Crystal record: Zr2Mn2Co2SnPb (P-4m2)

Zr2Mn2Co2SnPb was built from TiMnCoSn (F-43m) by replacing Ti by Zr, then making a 1 + 1 superlattice of Sn and Pb (110) planes.

How was it computed?
Our DFT code relaxed the cell in r2SCAN, with our DFT code's soft PAW datasets, plane waves to 500 eV, Gaussian smearing of 0.1 eV. That geometry also served for PBEsol+SOC (VASP). A copy was also relaxed with PBEsol (our DFT code).

Computing times, on virtual CPUs of a shared AMD EPYC server
Method | k-points | One run
r2SCAN (our DFT code) | 8×8×6 | 2.1 min on 2 CPUs
r2SCAN (VASP) | 8×8×6 | not given
PBEsol (our DFT code) | 8×8×6 | 2.4 min on 1 CPU
PBEsol+SOC (VASP) | 8×8×6 | not given
TM (VASP) | 8×8×6 | not given
r2SCAN+rVV10 (our DFT code) | 8×8×6 | 2.6 min on 1 CPU
HSE06 (our DFT code) | 5×5×3 | 3.6 min on 4 CPUs
PBEsol+DMFT (w2dynamics) | 8×8×6 | not given
One run is the wall time to compute the 8-atom cell from scratch, at fixed geometry with those k-points, plus any analysis of its bands, orbitals and charges, which differs between methods. DMFT's k-points and times are for primitive cells, which can have fewer atoms, and one run covers its bands and all the iterations of its loop.

r2SCAN tends to overstate a metal's moments. The formation energy's elemental references include antiferromagnetic fcc Mn. The density of states is a broadened average over interpolated bands, and can be 20% or more from the value at the Fermi level itself. Bulk Zr2Mn2Co2SnPb (1 + 1 superlattice) was computed with parallel spins. At its relaxed geometry under PBEsol, one antiparallel start ends about 15 meV per magnetic atom lower, so the moment, gap and stability given are not the ground state's. That test may not hold for r2SCAN, which finds much larger moments.

Where are the atoms?
Tetragonal, P-4m2 (No. 115), with a = 4.547 Å, c = 6.529 Å
Zr 1a (0, 0, 0), 1c (1/2, 1/2, 1/2)
Mn 2g (1/2, 0, 0.245)
Co 2g (0, 1/2, 0.237)
Pb 1d (0, 0, 1/2)
Sn 1b (1/2, 1/2, 0)

What does the calculation predict?
Property | Method and value
Formation energy (eV/atom) | r2SCAN gives −0.089, PBEsol gives −0.045
Spin moment per atom (μB) | r2SCAN gives 1.13, PBEsol gives 0.81, PBEsol+SOC gives 0.98
Volume per atom (Å³) | r2SCAN gives 16.87, PBEsol gives 15.83
Density of states within 0.4 eV of E_F (states/eV per atom) | r2SCAN gives 0.76, PBEsol gives 1.22, PBEsol+SOC gives 1.13

It has no band gap in r2SCAN, and the states at the Fermi level are mainly Mn d and Co d. Dynamical mean-field theory (PBEsol+DMFT in w2dynamics; U = 7.3 eV and J = 0.88 eV on Co d; U = 6 eV and J = 0.76 eV on Mn d) describes the paramagnet at 600 K. Such results depend on U and J. The paramagnet is a bad metal, in which d electrons of Mn scatter too strongly to form quasiparticles, so it has no mass enhancement. It has unscreened d moments of up to 2.9 μB.

What is known of its stability?
At 0 K, the machine-learned potential PET-OMat-S finds no imaginary vibration in a supercell of 64 atoms.